Relaxed structures: CeNiAlSi3

In CeNiAlSi3, every Si atom was replaced by Mg, Ga, In or Sn. Each began in the structure of CeNiAlSi3, and the atoms and the lattice relaxed within its symmetry.

CeNiAlSi3 (Cmcm), relaxed in PBEsol:
{"group": "Cmcm", "cell": {"a": 3.852, "b": 15.92, "c": 6.205}, "sites": [["Al", "4c", 0, 0.4248, 0.25], ["Ce", "4c", 0, 0.3916, 0.75], ["Ni", "4c", 0, 0.2789, 0.25], ["Si", "4a", 0, 0, 0], ["Si", "8f", 0, 0.1919, 0.5494]]}

CeNiMg3Al (Cmcm), spin-polarized, relaxed in r2SCAN (doubtful):
{"group": "Cmcm", "cell": {"a": 4.221, "b": 16.305, "c": 7.345}, "sites": [["Al", "4c", 0, 0.4127, 0.25], ["Ce", "4c", 0, 0.379, 0.75], ["Mg", "4a", 0, 0, 0], ["Mg", "8f", 0, 0.1886, 0.5584], ["Ni", "4c", 0, 0.263, 0.25]]}

CeNiMg3Al (Cmcm), spin-polarized, relaxed in HSE06 (doubtful):
{"group": "Cmcm", "cell": {"a": 4.459, "b": 16.495, "c": 7.013}, "sites": [["Al", "4c", 0, 0.4143, 0.25], ["Ce", "4c", 0, 0.3841, 0.75], ["Mg", "4a", 0, 0, 0], ["Mg", "8f", 0, 0.1901, 0.552], ["Ni", "4c", 0, 0.2734, 0.25]]}

CeNiAlGa3 (Cmcm), relaxed in r2SCAN:
{"group": "Cmcm", "cell": {"a": 4.105, "b": 15.493, "c": 6.496}, "sites": [["Al", "4c", 0, 0.4231, 0.25], ["Ce", "4c", 0, 0.3848, 0.75], ["Ga", "4a", 0, 0, 0], ["Ga", "8f", 0, 0.187, 0.5529], ["Ni", "4c", 0, 0.2745, 0.25]]}

CeNiAlGa3 (Cmcm), relaxed in HSE06:
{"group": "Cmcm", "cell": {"a": 4.105, "b": 15.386, "c": 6.481}, "sites": [["Al", "4c", 0, 0.423, 0.25], ["Ce", "4c", 0, 0.3867, 0.75], ["Ga", "4a", 0, 0, 0], ["Ga", "8f", 0, 0.1868, 0.5518], ["Ni", "4c", 0, 0.2744, 0.25]]}

CeNiAlSn3 (Cmcm), relaxed in r2SCAN:
{"group": "Cmcm", "cell": {"a": 4.291, "b": 17.988, "c": 6.763}, "sites": [["Al", "4c", 0, 0.4239, 0.25], ["Ce", "4c", 0, 0.4001, 0.75], ["Ni", "4c", 0, 0.2943, 0.25], ["Sn", "4a", 0, 0, 0], ["Sn", "8f", 0, 0.1869, 0.5296]]}

CeNiAlSn3 (Cmcm), relaxed in HSE06:
{"group": "Cmcm", "cell": {"a": 4.237, "b": 17.874, "c": 6.836}, "sites": [["Al", "4c", 0, 0.4238, 0.25], ["Ce", "4c", 0, 0.3983, 0.75], ["Ni", "4c", 0, 0.2935, 0.25], ["Sn", "4a", 0, 0, 0], ["Sn", "8f", 0, 0.186, 0.5314]]}

CeNiAlGa3 (Cmcm), held on the lattice of CeNiAlSi3, relaxed in PBEsol:
{"group": "Cmcm", "cell": {"a": 3.853, "b": 15.92, "c": 6.205}, "sites": [["Al", "4c", 0, 0.422, 0.25], ["Ce", "4c", 0, 0.3889, 0.75], ["Ga", "4a", 0, 0, 0], ["Ga", "8f", 0, 0.1869, 0.5468], ["Ni", "4c", 0, 0.2767, 0.25]]}

CeNiAlGa3 (Cmcm), held on the lattice of CeNiAlSi3, relaxed in r2SCAN:
{"group": "Cmcm", "cell": {"a": 3.835, "b": 16.862, "c": 6.106}, "sites": [["Al", "4c", 0, 0.4189, 0.25], ["Ce", "4c", 0, 0.3932, 0.75], ["Ga", "4a", 0, 0, 0], ["Ga", "8f", 0, 0.1894, 0.5418], ["Ni", "4c", 0, 0.28, 0.25]]}

CeNiAlGa3 (Cmcm), held on the lattice of CeNiAlSi3, relaxed in HSE06 (doubtful: it relaxed to a cell whose proportions differ from the given one's by over 8%):
{"group": "Cmcm", "cell": {"a": 3.799, "b": 16.934, "c": 6.063}, "sites": [["Al", "4c", 0, 0.4182, 0.25], ["Ce", "4c", 0, 0.396, 0.75], ["Ga", "4a", 0, 0, 0], ["Ga", "8f", 0, 0.1886, 0.5376], ["Ni", "4c", 0, 0.2812, 0.25]]}
